Relaxed structures: NiIn2

In NiIn2, a fraction x of the In atoms was replaced by Sn. Every composition used one cell of 12 atoms with 8 of these sites, and the atoms and the lattice relaxed.

NiIn2 (I4/mcm), relaxed in r2SCAN (our DFT code):
{"group": "I4/mcm", "cell": {"a": 6.342, "c": 5.522}, "sites": [["In", "8h", 0.1801, 0.3199, 0], ["Ni", "4a", 0, 0, 0.25]]}

NiIn2 (I4/mcm), relaxed in SG4 (VASP):
{"group": "I4/mcm", "cell": {"a": 6.352, "c": 5.367}, "sites": [["In", "8h", 0.1729, 0.3271, 0], ["Ni", "4a", 0, 0, 0.25]]}

NiIn2 (I4/mcm), relaxed in LDA (VASP):
{"group": "I4/mcm", "cell": {"a": 6.271, "c": 5.341}, "sites": [["In", "8h", 0.1742, 0.3258, 0], ["Ni", "4a", 0, 0, 0.25]]}

NiIn2 (I4/mcm), relaxed in r2SCAN+rVV10 (our DFT code):
{"group": "I4/mcm", "cell": {"a": 6.344, "c": 5.41}, "sites": [["In", "8h", 0.1756, 0.3244, 0], ["Ni", "4a", 0, 0, 0.25]]}

NiIn2 (I4/mcm), relaxed in HSE12s (our DFT code):
{"group": "I4/mcm", "cell": {"a": 6.305, "c": 5.589}, "sites": [["In", "8h", 0.1835, 0.3165, 0], ["Ni", "4a", 0, 0, 0.25]]}

Ni2In3Sn (Fmm2), relaxed in r2SCAN (our DFT code):
{"group": "Fmm2", "cell": {"a": 5.46, "b": 8.891, "c": 9.122}, "sites": [["In", "4a", 0, 0, 0.1683], ["In", "8c", 0, 0.1746, 0.5007], ["Ni", "8b", 0.25, 0.25, 0.2502], ["Sn", "4a", 0, 0, 0.83]]}

Ni2In3Sn (Fmm2), relaxed in PBEsol (our DFT code):
{"group": "Fmm2", "cell": {"a": 5.396, "b": 8.882, "c": 9.059}, "sites": [["In", "4a", 0, 0, 0.1672], ["In", "8c", 0, 0.1718, 0.5004], ["Ni", "8b", 0.25, 0.25, 0.25], ["Sn", "4a", 0, 0, 0.8319]]}

Ni2In3Sn (Fmm2), relaxed in r2SCAN+rVV10 (our DFT code):
{"group": "Fmm2", "cell": {"a": 5.424, "b": 8.858, "c": 9.077}, "sites": [["In", "4a", 0, 0, 0.1676], ["In", "8c", 0, 0.1736, 0.5007], ["Ni", "8b", 0.25, 0.25, 0.2503], ["Sn", "4a", 0, 0, 0.8306]]}

NiInSn (Ima2), relaxed in r2SCAN (our DFT code):
{"group": "Ima2", "cell": {"a": 5.362, "b": 6.42, "c": 6.416}, "sites": [["In", "4b", 0.25, 0.1654, 0.9159], ["Ni", "4a", 0, 0, 0.2508], ["Sn", "4b", 0.25, 0.6684, 0.0833]]}

NiInSn (Ima2), relaxed in PBEsol (our DFT code):
{"group": "Ima2", "cell": {"a": 5.318, "b": 6.388, "c": 6.386}, "sites": [["In", "4b", 0.25, 0.1652, 0.9155], ["Ni", "4a", 0, 0, 0.2504], ["Sn", "4b", 0.25, 0.6669, 0.0841]]}

NiInSn (Ima2), relaxed in SG4 (VASP):
{"group": "Ima2", "cell": {"a": 5.315, "b": 6.386, "c": 6.383}, "sites": [["In", "4b", 0.25, 0.1651, 0.9153], ["Ni", "4a", 0, 0, 0.2506], ["Sn", "4b", 0.25, 0.667, 0.0841]]}

NiInSn (Ima2), relaxed in LDA (VASP):
{"group": "Ima2", "cell": {"a": 5.28, "b": 6.328, "c": 6.327}, "sites": [["In", "4b", 0.25, 0.1656, 0.9159], ["Ni", "4a", 0, 0, 0.2503], ["Sn", "4b", 0.25, 0.6671, 0.0838]]}

NiInSn (Ima2), relaxed in r2SCAN+rVV10 (our DFT code):
{"group": "Ima2", "cell": {"a": 5.334, "b": 6.392, "c": 6.386}, "sites": [["In", "4b", 0.25, 0.1651, 0.9156], ["Ni", "4a", 0, 0, 0.2508], ["Sn", "4b", 0.25, 0.6681, 0.0836]]}

NiInSn (Ima2), relaxed in HSE06 (our DFT code):
{"group": "Ima2", "cell": {"a": 5.374, "b": 6.41, "c": 6.399}, "sites": [["In", "4b", 0.25, 0.1657, 0.9163], ["Ni", "4a", 0, 0, 0.2514], ["Sn", "4b", 0.25, 0.6697, 0.0823]]}

NiInSn (Ima2), relaxed in HSE12s (our DFT code):
{"group": "Ima2", "cell": {"a": 5.386, "b": 6.386, "c": 6.382}, "sites": [["In", "4b", 0.25, 0.1664, 0.9174], ["Ni", "4a", 0, 0, 0.252], ["Sn", "4b", 0.25, 0.6717, 0.0805]]}

Ni4InSn7 (Amm2), relaxed in PBEsol (our DFT code):
{"group": "Amm2", "cell": {"a": 5.453, "b": 9.007, "c": 8.954}, "sites": [["In", "2b", 0.5, 0, 0.1675], ["Ni", "8f", 0.2487, 0.2483, 0.75], ["Sn", "2a", 0, 0, 0.3313], ["Sn", "2a", 0, 0, 0.665], ["Sn", "2b", 0.5, 0, 0.8363], ["Sn", "4d", 0, 0.1659, 0.0002], ["Sn", "4e", 0.5, 0.1669, 0.4998]]}

Ni4InSn7 (Amm2), relaxed in r2SCAN+rVV10 (our DFT code):
{"group": "Amm2", "cell": {"a": 5.471, "b": 9.006, "c": 8.944}, "sites": [["In", "2b", 0.5, 0, 0.1682], ["Ni", "8f", 0.2484, 0.2478, 0.75], ["Sn", "2a", 0, 0, 0.3307], ["Sn", "2a", 0, 0, 0.6651], ["Sn", "2b", 0.5, 0, 0.8359], ["Sn", "4d", 0, 0.1661, 0.0005], ["Sn", "4e", 0.5, 0.1675, 0.4996]]}

NiSn2 (I4/mcm), relaxed in SG4 (VASP):
{"group": "I4/mcm", "cell": {"a": 6.349, "c": 5.475}, "sites": [["Ni", "4a", 0, 0, 0.25], ["Sn", "8h", 0.1665, 0.3335, 0]]}

NiSn2 (I4/mcm), relaxed in LDA (VASP):
{"group": "I4/mcm", "cell": {"a": 6.303, "c": 5.46}, "sites": [["Ni", "4a", 0, 0, 0.25], ["Sn", "8h", 0.1672, 0.3328, 0]]}

NiSn2 (I4/mcm), relaxed in HSE06 (our DFT code):
{"group": "I4/mcm", "cell": {"a": 6.359, "c": 5.533}, "sites": [["Ni", "4a", 0, 0, 0.25], ["Sn", "8h", 0.1676, 0.3324, 0]]}

NiSn2 (I4/mcm), relaxed in HSE12s (our DFT code):
{"group": "I4/mcm", "cell": {"a": 6.345, "c": 5.533}, "sites": [["Ni", "4a", 0, 0, 0.25], ["Sn", "8h", 0.1683, 0.3317, 0]]}
